Relaxed structures: Ga2Al4PAs5

One point defect at a time was put into Ga2Al4PAs5: Al vacancy (site 4 of 4); As-on-Al antisite (site 4 of 4). The perfect cell has 36 atoms. Its lattice was held, and the atoms relaxed.

A neutral Al vacancy (site 4 of 4) in Ga2Al4PAs5 (Cm), 36-atom cell, spin-polarized, relaxed in PBEsol (Quantum ESPRESSO):
35
Lattice="-7.3937 -5.968 0.0066 -7.3937 5.968 0.0066 2.5812 0 -9.1395" pbc="T T T"
Ga -0.875 -1.963 -8.67
Ga -0.875 1.963 -8.67
Ga -8.262 0 -8.607
Al -4.307 0 -8.284
Al -4.273 -3.97 -8.2
Al -4.273 3.97 -8.2
As -3.039 -1.969 -7.499
As -10.434 0 -7.485
As -3.039 1.969 -7.499
As -6.426 -3.97 -6.993
As -6.431 0 -6.996
As -6.426 3.97 -6.993
Al 0.764 0 -5.598
Al -6.616 -1.955 -5.53
Al -6.616 1.955 -5.53
Al -2.717 -1.98 -5.037
Al -10.073 0 -5.045
Al -2.717 1.98 -5.037
As -8.806 -1.995 -4.396
As -1.388 0 -4.428
As -8.806 1.995 -4.396
As -12.254 0 -3.893
As -4.842 -1.808 -3.801
As -4.842 1.808 -3.801
Al -5.102 -3.908 -2.5
Al -5.102 3.908 -2.5
Ga -8.386 -1.906 -1.955
Ga -1.039 0 -1.979
Ga -8.386 1.906 -1.955
P -7.068 0 -1.489
P -7.228 -3.957 -1.402
P -7.228 3.957 -1.402
As -3.318 0 -1.045
As -10.631 -1.985 -0.887
As -10.631 1.985 -0.887

A neutral As-on-Al antisite (site 4 of 4) in Ga2Al4PAs5 (Cm), 36-atom cell, relaxed in PBEsol (Quantum ESPRESSO):
36
Lattice="-7.3937 -5.968 0.0066 -7.3937 5.968 0.0066 2.5812 0 -9.1395" pbc="T T T"
Ga -0.845 -2.001 -8.61
Ga -8.241 0 -8.62
Ga -0.845 2.001 -8.61
Al -4.284 -3.978 -8.183
Al -4.291 0 -8.171
Al -4.284 3.978 -8.183
As -3.028 -1.985 -7.509
As -10.424 0 -7.49
As -3.028 1.985 -7.509
As -6.428 -3.976 -6.982
As -6.436 0 -6.985
As -6.428 3.976 -6.982
Al -6.656 -1.986 -5.597
Al 0.752 0 -5.587
Al -6.656 1.986 -5.597
Al -2.659 -2.001 -5.081
Al -2.659 2.001 -5.081
Al -10.095 0 -5.045
As -8.798 -1.979 -4.413
As -1.411 0 -4.416
As -8.798 1.979 -4.413
As -4.843 -2.089 -3.987
As -4.843 2.089 -3.987
As -12.265 0 -3.888
Al -5.098 -3.986 -2.486
As -5.084 0 -2.505
Al -5.098 3.986 -2.486
Ga -8.439 -1.998 -1.989
Ga -0.979 0 -1.995
Ga -8.439 1.998 -1.989
P -7.211 -3.964 -1.392
P -7.211 3.964 -1.392
P -7.331 0 -1.337
As -10.636 -1.994 -0.882
As -10.636 1.994 -0.882
As -3.132 0 -0.823
